Relaxed structures: Hg3Cu7

A uniaxial stress strained Hg3Cu7 along [001]. Positive strain is tensile. Indices refer to the conventional cell of the ordered crystal (C2/m). On the cubic axes of the simpler crystal in which Cu and Hg aren't told apart, [001] is of the type <110>. The atoms and the rest of the lattice relaxed, so that the only stress is the imposed one.

Hg3Cu7 (C2/m), -1.5% uniaxial strain along [001], relaxed in r2SCAN (VASP):
{"group": "C2/m", "cell": {"a": 13.952, "b": 3.987, "c": 5.322, "beta": 104.49}, "sites": [["Cu", "2a", 0, 0, 0], ["Cu", "4i", 0.0895, 0.5, 0.8197], ["Cu", "4i", 0.1018, 0.5, 0.3206], ["Cu", "4i", 0.1988, 0, 0.6066], ["Hg", "2c", 0, 0, 0.5], ["Hg", "4i", 0.1962, 0, 0.1183]]}

Hg3Cu7 (C2/m), -1.5% uniaxial strain along [001], relaxed in PBEsol (VASP):
{"group": "C2/m", "cell": {"a": 13.856, "b": 3.956, "c": 5.287, "beta": 104.5}, "sites": [["Cu", "2a", 0, 0, 0], ["Cu", "4i", 0.0909, 0.5, 0.816], ["Cu", "4i", 0.1015, 0.5, 0.3176], ["Cu", "4i", 0.1991, 0, 0.6054], ["Hg", "2c", 0, 0, 0.5], ["Hg", "4i", 0.1962, 0, 0.1164]]}

Hg3Cu7 (C2/m), +1.5% uniaxial strain along [001], relaxed in r2SCAN (VASP):
{"group": "C2/m", "cell": {"a": 14.015, "b": 3.903, "c": 5.484, "beta": 105.6}, "sites": [["Cu", "2a", 0, 0, 0], ["Cu", "4i", 0.0914, 0.5, 0.8148], ["Cu", "4i", 0.0999, 0.5, 0.3102], ["Cu", "4i", 0.1988, 0, 0.5978], ["Hg", "2c", 0, 0, 0.5], ["Hg", "4i", 0.1966, 0, 0.1172]]}

Hg3Cu7 (C2/m), +1.5% uniaxial strain along [001], relaxed in PBEsol (VASP):
{"group": "C2/m", "cell": {"a": 13.921, "b": 3.87, "c": 5.448, "beta": 105.46}, "sites": [["Cu", "2a", 0, 0, 0], ["Cu", "4i", 0.0928, 0.5, 0.8118], ["Cu", "4i", 0.0996, 0.5, 0.309], ["Cu", "4i", 0.1989, 0, 0.5977], ["Hg", "2c", 0, 0, 0.5], ["Hg", "4i", 0.1965, 0, 0.1158]]}

Hg3Cu7 (C2/m), +3% uniaxial strain along [001], relaxed in r2SCAN (VASP):
{"group": "C2/m", "cell": {"a": 13.982, "b": 3.864, "c": 5.565, "beta": 105.55}, "sites": [["Cu", "2a", 0, 0, 0], ["Cu", "4i", 0.0917, 0.5, 0.8154], ["Cu", "4i", 0.0994, 0.5, 0.3073], ["Cu", "4i", 0.1989, 0, 0.594], ["Hg", "2c", 0, 0, 0.5], ["Hg", "4i", 0.1972, 0, 0.1179]]}

Hg3Cu7 (C2/m), +3% uniaxial strain along [001], relaxed in PBEsol (VASP):
{"group": "C2/m", "cell": {"a": 13.891, "b": 3.826, "c": 5.529, "beta": 105.26}, "sites": [["Cu", "2a", 0, 0, 0], ["Cu", "4i", 0.0933, 0.5, 0.8116], ["Cu", "4i", 0.0991, 0.5, 0.3068], ["Cu", "4i", 0.199, 0, 0.5945], ["Hg", "2c", 0, 0, 0.5], ["Hg", "4i", 0.1968, 0, 0.1167]]}

Hg3Cu7 (C2/m), +3% uniaxial strain along [001], other dimensions held, relaxed in r2SCAN (VASP):
{"group": "C2/m", "cell": {"a": 14.014, "b": 3.949, "c": 5.565, "beta": 105.54}, "sites": [["Cu", "2a", 0, 0, 0], ["Cu", "4i", 0.0898, 0.5, 0.8179], ["Cu", "4i", 0.1004, 0.5, 0.3103], ["Cu", "4i", 0.1998, 0, 0.5951], ["Hg", "2c", 0, 0, 0.5], ["Hg", "4i", 0.1972, 0, 0.1175]]}

Hg3Cu7 (C2/m), +3% uniaxial strain along [001], other dimensions held, relaxed in PBEsol (VASP):
{"group": "C2/m", "cell": {"a": 13.928, "b": 3.915, "c": 5.529, "beta": 105.57}, "sites": [["Cu", "2a", 0, 0, 0], ["Cu", "4i", 0.092, 0.5, 0.8141], ["Cu", "4i", 0.0999, 0.5, 0.3091], ["Cu", "4i", 0.1997, 0, 0.5959], ["Hg", "2c", 0, 0, 0.5], ["Hg", "4i", 0.1971, 0, 0.1166]]}
